Relaxed structures: Mg4Zn3O7

The amount of Au in Mg4Zn3O7 was varied, by putting it in place of one Zn atom (site 2 of 2) in cells of 42 and 28 atoms. In each cell the atoms and the lattice relaxed.

Mg4Zn3O7 (R-3m), relaxed in PBEsol (VASP):
{"group": "R-3m", "cell": {"a": 2.997, "c": 51.384}, "sites": [["Mg", "6c", 0, 0, 0.1431], ["Mg", "6c", 0, 0, 0.4292], ["O", "3b", 0, 0, 0.5], ["O", "6c", 0, 0, 0.0728], ["O", "6c", 0, 0, 0.2138], ["O", "6c", 0, 0, 0.3575], ["Zn", "3a", 0, 0, 0], ["Zn", "6c", 0, 0, 0.285]]}

Au substituting for Zn (site 2 of 2) in Mg4Zn3O7 (R-3m), 11.1% Au, spin-polarized, relaxed in PBEsol (VASP):
{"group": "P-1", "cell": {"a": 5.208, "b": 5.208, "c": 17.402, "alpha": 91.76, "beta": 91.84, "gamma": 119.73}, "sites": [["Au", "1f", 0.5, 0, 0.5], ["Mg", "2i", 0.0149, 0.1813, 0.0697], ["Mg", "2i", 0.0439, 0.5431, 0.2092], ["Mg", "2i", 0.2876, 0.1231, 0.7909], ["Mg", "2i", 0.3184, 0.4854, 0.9303], ["Mg", "2i", 0.3482, 0.8479, 0.0697], ["Mg", "2i", 0.3777, 0.2116, 0.209], ["O", "1c", 0, 0.5, 0], ["O", "2i", 0.0307, 0.8624, 0.1393], ["O", "2i", 0.0514, 0.5499, 0.4166], ["O", "2i", 0.0599, 0.2237, 0.2762], ["O", "2i", 0.2486, 0.1074, 0.5793], ["O", "2i", 0.2753, 0.4413, 0.7238], ["O", "2i", 0.3042, 0.8048, 0.8606], ["O", "2i", 0.3332, 0.1668, 0], ["O", "2i", 0.3629, 0.5301, 0.1393], ["O", "2i", 0.394, 0.2496, 0.4207], ["O", "2i", 0.3946, 0.8935, 0.2787], ["Zn", "2i", 0.0712, 0.9014, 0.35], ["Zn", "2i", 0.1578, 0.3417, 0.5], ["Zn", "2i", 0.2661, 0.7673, 0.6519], ["Zn", "2i", 0.4026, 0.57, 0.3501]]}

Au substituting for Zn (site 2 of 2) in Mg4Zn3O7 (R-3m), 16.7% Au, relaxed in PBEsol (VASP) (doubtful: the result may have an error that comes from the set-up or the analysis):
{"group": "C2/m", "cell": {"a": 5.192, "b": 2.998, "c": 35.45, "beta": 92.8}, "sites": [["Au", "2d", 0, 0.5, 0.5], ["Mg", "4i", 0.0516, 0.5, 0.6554], ["Mg", "4i", 0.0692, 0, 0.2076], ["Mg", "4i", 0.1204, 0.5, 0.8609], ["Mg", "4i", 0.2411, 0, 0.7239], ["O", "4i", 0.0184, 0.5, 0.5558], ["O", "4i", 0.0351, 0, 0.1056], ["O", "4i", 0.086, 0.5, 0.7582], ["O", "4i", 0.1036, 0, 0.3102], ["O", "4i", 0.1551, 0.5, 0.9649], ["O", "4i", 0.2071, 0, 0.6221], ["O", "4i", 0.2244, 0.5, 0.1733], ["Zn", "2a", 0, 0, 0], ["Zn", "4i", 0.1384, 0, 0.4143], ["Zn", "4i", 0.1899, 0.5, 0.0702]]}
